Relaxed structures: Ba2LiAg3Sn4

In Ba2LiAg3Sn4, every Sn atom was replaced by Al or In. Each began in the structure of Ba2LiAg3Sn4, and the atoms and the lattice relaxed within its symmetry.

Ba2LiAg3Sn4 (P-4m2), relaxed in MS-PBEl (VASP):
{"group": "P-4m2", "cell": {"a": 4.798, "c": 11.572}, "sites": [["Ag", "1b", 0.5, 0.5, 0], ["Ag", "2g", 0, 0.5, 0.6351], ["Ba", "2g", 0, 0.5, 0.2445], ["Li", "1a", 0, 0, 0], ["Sn", "1c", 0.5, 0.5, 0.5], ["Sn", "1d", 0, 0, 0.5], ["Sn", "2g", 0, 0.5, 0.8748]]}

Ba2LiAg3Sn4 (P-4m2), relaxed in SCAN (VASP):
{"group": "P-4m2", "cell": {"a": 4.778, "c": 11.53}, "sites": [["Ag", "1b", 0.5, 0.5, 0], ["Ag", "2g", 0, 0.5, 0.6354], ["Ba", "2g", 0, 0.5, 0.2439], ["Li", "1a", 0, 0, 0], ["Sn", "1c", 0.5, 0.5, 0.5], ["Sn", "1d", 0, 0, 0.5], ["Sn", "2g", 0, 0.5, 0.8747]]}

Ba2LiAg3Al4 (P-4m2), relaxed in PBEsol (VASP):
{"group": "P-4m2", "cell": {"a": 4.711, "c": 10.31}, "sites": [["Ag", "1b", 0.5, 0.5, 0], ["Ag", "2g", 0, 0.5, 0.6263], ["Al", "1c", 0.5, 0.5, 0.5], ["Al", "1d", 0, 0, 0.5], ["Al", "2g", 0, 0.5, 0.88], ["Ba", "2g", 0, 0.5, 0.2481], ["Li", "1a", 0, 0, 0]]}

Ba2LiAg3In4 (P-4m2), relaxed in PBEsol (VASP):
{"group": "P-4m2", "cell": {"a": 4.803, "c": 11.278}, "sites": [["Ag", "1b", 0.5, 0.5, 0], ["Ag", "2g", 0, 0.5, 0.6343], ["Ba", "2g", 0, 0.5, 0.2491], ["In", "1c", 0.5, 0.5, 0.5], ["In", "1d", 0, 0, 0.5], ["In", "2g", 0, 0.5, 0.8789], ["Li", "1a", 0, 0, 0]]}

Ba2LiAg3In4 (P-4m2), relaxed in MS-PBEl (VASP):
{"group": "P-4m2", "cell": {"a": 4.894, "c": 11.334}, "sites": [["Ag", "1b", 0.5, 0.5, 0], ["Ag", "2g", 0, 0.5, 0.6337], ["Ba", "2g", 0, 0.5, 0.2488], ["In", "1c", 0.5, 0.5, 0.5], ["In", "1d", 0, 0, 0.5], ["In", "2g", 0, 0.5, 0.8812], ["Li", "1a", 0, 0, 0]]}

Ba2LiAg3In4 (P-4m2), relaxed in SCAN (VASP):
{"group": "P-4m2", "cell": {"a": 4.945, "c": 10.866}, "sites": [["Ag", "1b", 0.5, 0.5, 0], ["Ag", "2g", 0, 0.5, 0.6336], ["Ba", "2g", 0, 0.5, 0.249], ["In", "1c", 0.5, 0.5, 0.5], ["In", "1d", 0, 0, 0.5], ["In", "2g", 0, 0.5, 0.8862], ["Li", "1a", 0, 0, 0]]}

Ba2LiAg3Al4 (P-4m2), held on the lattice of Ba2LiAg3Sn4, relaxed in r2SCAN (VASP):
{"group": "P-4m2", "cell": {"a": 4.818, "c": 11.556}, "sites": [["Ag", "1b", 0.5, 0.5, 0], ["Ag", "2g", 0, 0.5, 0.6174], ["Al", "1c", 0.5, 0.5, 0.5], ["Al", "1d", 0, 0, 0.5], ["Al", "2g", 0, 0.5, 0.8867], ["Ba", "2g", 0, 0.5, 0.2528], ["Li", "1a", 0, 0, 0]]}

Ba2LiAg3Al4 (P-4m2), held on the lattice of Ba2LiAg3Sn4, relaxed in PBEsol (VASP):
{"group": "P-4m2", "cell": {"a": 4.757, "c": 11.408}, "sites": [["Ag", "1b", 0.5, 0.5, 0], ["Ag", "2g", 0, 0.5, 0.6215], ["Al", "1c", 0.5, 0.5, 0.5], ["Al", "1d", 0, 0, 0.5], ["Al", "2g", 0, 0.5, 0.8726], ["Ba", "2g", 0, 0.5, 0.2541], ["Li", "1a", 0, 0, 0]]}
